Orthorhombic Ag2SnSe3 from first principles

The starting structure is a calculated one from the Open Quantum Materials Database.

How was it computed?
HSE06: hybrid DFT (our DFT code), gave the structure
r2SCAN: meta-GGA DFT (our DFT code), relaxed for itself
PET-OMat-S: machine-learned potential, relaxed for itself

Computing times, on virtual CPUs of a shared AMD EPYC server
Method | k-points | One run
HSE06 (our DFT code) | 4×4×4 | 1.8 min on 6 CPUs
HSE06 (VASP) | 2×2×2 | not given
r2SCAN (our DFT code) | 4×4×4 | 2.2 min on 1 CPU
r2SCAN+D3(BJ)-ATM (our DFT code) | 4×4×4 | 81 s on 1 CPU
HSEsol (our DFT code) | 2×2×2 | 84 s on 1 CPU
PET-OMat-S | n/a | under 1 s on 1 CPU
One run is the wall time to compute the 12-atom cell from scratch, at fixed geometry with those k-points, plus any analysis of its bands, orbitals and charges, which differs between methods. Semilocal runs correct the energies, forces and stresses of HSE06 (VASP) for a coarse k-mesh, and a single run's time leaves them out.

Where are the atoms?
The crystal is orthorhombic (Cmc21). Its primitive cell in fractional coordinates:
a, b, c = 7.445, 7.445, 7.026 Å; α, β, γ = 90°, 90°, 60.38°
Se 0.3409 0.6591 0.1502
Se 0.6591 0.3409 0.6502
Se 0.3428 0.9858 0.6235
Se 0.6572 0.0142 0.1235
Se 0.0142 0.6572 0.6235
Se 0.9858 0.3428 0.1235
Ag 0.3195 0.0072 0.9997
Ag 0.6805 0.9928 0.4997
Ag 0.9928 0.6805 0.9997
Ag 0.0072 0.3195 0.4997
Sn 0.3311 0.6689 0.5263
Sn 0.6689 0.3311 0.0263

Ag has 4 Se at 2.65 to 2.73 Å; Sn has 4 Se at 2.50 to 2.64 Å.

What does the calculation predict?
Property | HSE06 | r2SCAN | PET-OMat-S
Band gap (eV) | 0.77 | 0.20 | n/a
Formation energy (eV/atom) | −0.325 | −0.286 | −0.247
Volume per atom (Å³) | 28.21 | 27.92 | 28.73
Bulk modulus (GPa) | n/a | n/a | 42
Shear modulus (GPa) | n/a | n/a | 12
Debye temperature from elasticity (K) | n/a | n/a | 164

In HSE06 the gap is direct; the valence edge is mainly Se p and Ag d; the conduction edge is mainly Se p, Se s, Ag s and Sn s.

What is known of its stability?
At 0 K, PBEsol in our DFT code finds no imaginary vibration at the zone centre.